Crystal record: Zr2TeSe6 (C2/m)

Zr2TeSe6 was derived from Sn2TeSe6 (C2/m) by replacing Sn by Zr.

Structure relaxed by r2SCAN+rVV10 in our DFT code. Also run on that structure: the hybrid HSE06 (our DFT code). Relaxed separately: rVV10 (our DFT code).

Computing times, on virtual CPUs of a shared AMD EPYC server
Method | k-points | One run
r2SCAN+rVV10 (our DFT code) | 7×4×7 | 76 s on 2 CPUs
rVV10 (our DFT code) | 7×4×7 | 77 s on 1 CPU
r2SCAN (VASP) | 7×4×7 | not given
OFR2 (VASP) | 7×4×7 | not given
HSEsol (our DFT code) | 4×2×4 | 55 s on 2 CPUs
HSE06 (our DFT code) | 7×4×7 | 69 s on 8 CPUs
One run is the wall time to compute the 9-atom cell from scratch, at fixed geometry with those k-points, plus any analysis of its bands, orbitals and charges, which differs between methods.

Spin-orbit coupling is left out of the properties listed below, though the crystal holds Te.

Property | Method and value
Band gap (eV) | r2SCAN+rVV10 gives 0.87, HSE06 gives 1.17, rVV10 gives 0.55
Formation energy (eV/atom) | r2SCAN+rVV10 gives −1.032, rVV10 gives −0.846
Volume per atom (Å³) | r2SCAN+rVV10 gives 27.06, rVV10 gives 27.68
Harmonic-mean electron mass (m_e) | r2SCAN+rVV10 gives 0.482, HSE06 gives 0.460, rVV10 gives 0.456
Harmonic-mean hole mass (m_e) | r2SCAN+rVV10 gives 0.99, HSE06 gives 0.85, rVV10 gives 0.57
Highest TO phonon at Γ (cm⁻¹) | r2SCAN+rVV10 gives 246, rVV10 gives 227

In r2SCAN+rVV10 the gap is indirect; the valence edge is mainly Se p; the conduction edge is mainly Zr d.

At 0 K, r2SCAN+rVV10 finds no imaginary vibration at the zone centre.

data_Zr2TeSe6
_symmetry_space_group_name_H-M 'C2/m'
_symmetry_Int_Tables_number 12
_cell_length_a 16.906
_cell_length_b 3.836
_cell_length_c 7.704
_cell_angle_alpha 90
_cell_angle_beta 102.88
_cell_angle_gamma 90
loop_
_atom_site_label
_atom_site_fract_x
_atom_site_fract_y
_atom_site_fract_z
Se1 0.1682 0 0.0895
Se2 0.1677 0 0.5839
Se3 0.5049 0 0.2639
Zr1 0.3302 0 0.6621
Te1 0 0 0

Zr has 6 Se at 2.68 to 2.72 Å; Te has 6 Se at 2.77 to 2.78 Å.